Relaxed structures: InGaTe2

Films of InGaTe2 with (11-20) faces were cut to different thicknesses. Each has the bulk's composition, and bare surfaces. Indices refer to the conventional cell of the ordered crystal (R-3m). On the cubic axes of the simpler crystal in which Ga and In aren't told apart, (11-20) is of the type {110}. The in-plane lattice was held at the bulk's, and all atoms relaxed.

InGaTe2 (R-3m), relaxed in PBE (SIESTA):
{"group": "R-3m", "cell": {"a": 4.349, "c": 21.265}, "sites": [["Ga", "3a", 0, 0, 0], ["In", "3b", 0, 0, 0.5], ["Te", "6c", 0, 0, 0.2522]]}

The (11-20) surface of InGaTe2 (R-3m), 4.2 Å film, relaxed in PBEsol (our DFT code):
8
Lattice="7.3433 0.0003 0 -2.4327 6.9043 0 0 0 15.1132" pbc="T T F"
Te 0.811 2.147 6.242
Te 4.1 4.757 6.242
In 3.672 0 6.512
Ga -1.216 3.452 7.514
Ga 0 0 7.599
In 2.455 3.452 8.601
Te 5.316 1.305 8.871
Te -0.405 5.599 8.871

The (11-20) surface of InGaTe2 (R-3m), 4.2 Å film, relaxed in PBE (SIESTA):
8
Lattice="7.5192 -0.0134 0 -2.5039 7.1062 0 0 0 15.1132" pbc="T T F"
Te 0.789 2.211 6.195
Te 4.226 4.882 6.195
In 3.76 -0.007 6.494
Ga -1.252 3.553 7.525
Ga 0 0 7.588
In 2.508 3.546 8.619
Te 5.478 1.329 8.918
Te -0.463 5.764 8.918

The (11-20) surface of InGaTe2 (R-3m), 6.3 Å film, relaxed in PBEsol (our DFT code):
12
Lattice="7.3433 0.0003 0 -2.4327 6.9043 0 0 0 17.2263" pbc="T T F"
In 3.672 0 5.944
Te 0.767 1.969 6.522
Te 4.144 4.936 6.522
Ga -1.216 3.452 7.343
Ga 0 0 8.613
Te 4.663 1.296 8.613
In 2.455 3.452 8.613
Te 0.248 5.608 8.613
Ga -1.216 3.452 9.884
Te 0.767 1.969 10.704
Te 4.144 4.936 10.704
In 3.672 0 11.282

The (11-20) surface of InGaTe2 (R-3m), 6.3 Å film, relaxed in PBE (SIESTA):
12
Lattice="7.5192 -0.0134 0 -2.5039 7.1062 0 0 0 17.2263" pbc="T T F"
In 3.76 -0.007 5.863
Te 0.792 2.099 6.452
Te 4.223 4.994 6.452
Ga -1.252 3.553 7.312
Ga 0 0 8.613
Te 4.753 1.338 8.613
In 2.508 3.546 8.613
Te 0.262 5.755 8.613
Ga -1.252 3.553 9.914
Te 0.792 2.099 10.774
Te 4.223 4.994 10.774
In 3.76 -0.007 11.364

The (11-20) surface of InGaTe2 (R-3m), 8.5 Å film, relaxed in PBEsol (our DFT code):
16
Lattice="7.3433 0.0003 0 -2.4327 6.9043 0 0 0 19.3395" pbc="T T F"
Te 0.8 1.974 6.217
Te 4.111 4.93 6.217
In 3.672 0 6.255
Ga -1.216 3.452 7.291
Ga 0 0 8.082
In 2.455 3.452 8.143
Te 4.881 1.537 8.681
Te 0.03 5.367 8.681
Te 1.246 1.915 10.659
Te 3.665 4.99 10.659
In 3.672 0 11.196
Ga -1.216 3.452 11.257
Ga 0 0 12.048
Te 5.327 1.478 13.123
In 2.455 3.452 13.084
Te -0.417 5.426 13.123

The (11-20) surface of InGaTe2 (R-3m), 8.5 Å film, relaxed in PBE (SIESTA):
16
Lattice="7.5192 -0.0134 0 -2.5039 7.1062 0 0 0 19.3395" pbc="T T F"
In 3.76 -0.007 6.091
Te 0.783 2.091 6.102
Te 4.232 5.002 6.102
Ga -1.252 3.553 7.25
Ga 0 0 8.006
In 2.508 3.546 8.067
Te 4.946 1.585 8.615
Te 0.069 5.507 8.615
Te 1.321 1.954 10.725
Te 3.695 5.138 10.725
In 3.76 -0.007 11.273
Ga -1.252 3.553 11.333
Ga 0 0 12.09
Te 5.484 1.448 13.238
In 2.508 3.546 13.248
Te -0.469 5.644 13.238
